Relaxed structures: InAlSb2

Films of InAlSb2 with (110) faces were cut to different thicknesses. Each has the bulk's composition, and bare surfaces. The in-plane lattice was held at the bulk's, and all atoms relaxed.

The (110) surface of InAlSb2 (I-42d), 4.5 Å film, relaxed in PBEsol (VASP):
8
Lattice="7.7559 -0.0002 0 -2.5746 7.3161 0 0 0 15.4193" pbc="T T F"
Sb 4.894 4.66 6.191
Sb 2.457 1.118 6.366
Al 2.816 3.543 7.419
In -2.386 7.139 7.431
In -1.099 3.481 7.989
Al 1.528 7.201 8
Sb 1.17 4.776 9.053
Sb 6.181 1.002 9.229

The (110) surface of InAlSb2 (I-42d), 6.7 Å film, relaxed in PBEsol (VASP):
12
Lattice="7.7559 -0.0002 0 -2.5746 7.3161 0 0 0 17.6606" pbc="T T F"
Sb 5.139 4.492 6.238
Sb 2.717 0.962 6.397
Al 2.818 3.53 7.074
In -2.366 7.169 7.066
Sb 1.131 4.8 8.687
Al 3.603 0.195 8.83
In 6.19 3.855 8.83
Sb 6.194 0.998 8.973
In 2.798 3.51 10.595
Al -2.379 7.144 10.586
Sb 2.585 0.776 11.263
Sb 5.241 4.635 11.422

The (110) surface of InAlSb2 (I-42d), 9.0 Å film, relaxed in PBEsol (VASP):
16
Lattice="7.7559 -0.0002 0 -2.5746 7.3161 0 0 0 19.9019" pbc="T T F"
Sb 5.133 4.468 6.213
Sb 2.693 0.976 6.344
Al 2.882 3.486 7.21
In -2.311 7.1 7.16
Al 3.717 0.133 8.668
In 6.307 3.751 8.696
Sb 1.205 4.755 8.819
Sb 6.264 0.937 9.02
Sb 2.386 0.937 10.882
Sb 5.083 4.755 11.083
Al 7.595 0.133 11.234
In 2.429 3.751 11.206
Al -0.996 3.486 12.692
In 1.567 7.1 12.742
Sb 6.571 0.976 13.558
Sb 1.255 4.468 13.689
